Relaxed structures: SnWO5

In SnWO5, every Sn atom was replaced by Si or Ge. Each began in the structure of SnWO5, and the atoms and the lattice relaxed within its symmetry.

SiWO5 (Pmma), unstable to distortion according to a learned potential, relaxed in PBEsol (VASP):
{"group": "Pmma", "cell": {"a": 5.424, "b": 3.667, "c": 8.088}, "sites": [["O", "2d", 0, 0.5, 0.5], ["O", "2e", 0.25, 0, 0.3441], ["O", "2e", 0.25, 0, 0.9665], ["O", "4j", 0.0255, 0.5, 0.1473], ["Si", "2f", 0.25, 0.5, 0.9725], ["W", "2f", 0.25, 0.5, 0.3392]]}

GeWO5 (Pmc21), unstable to distortion according to a learned potential, relaxed in PBEsol (VASP):
{"group": "Pmc2_1", "cell": {"a": 3.693, "b": 7.943, "c": 5.846}, "sites": [["Ge", "2b", 0.5, 0.0429, 0.2494], ["O", "2a", 0, 0.0687, 0.2496], ["O", "2a", 0, 0.3642, 0.7518], ["O", "2b", 0.5, 0.1561, 0.9561], ["O", "2b", 0.5, 0.1573, 0.5427], ["O", "2b", 0.5, 0.4996, 0.0011], ["W", "2b", 0.5, 0.3475, 0.7494]]}

GeWO5 (Pmc21), held on the lattice of SnWO5, relaxed in PBEsol (VASP):
{"group": "Pmc2_1", "cell": {"a": 3.759, "b": 7.684, "c": 6.389}, "sites": [["Ge", "2b", 0.5, 0.0301, 0.3087], ["O", "2a", 0, 0.0751, 0.2718], ["O", "2a", 0, 0.3826, 0.7128], ["O", "2b", 0.5, 0.1345, 0.5751], ["O", "2b", 0.5, 0.1887, 0.9414], ["O", "2b", 0.5, 0.4687, 0.4483], ["W", "2b", 0.5, 0.3645, 0.742]]}
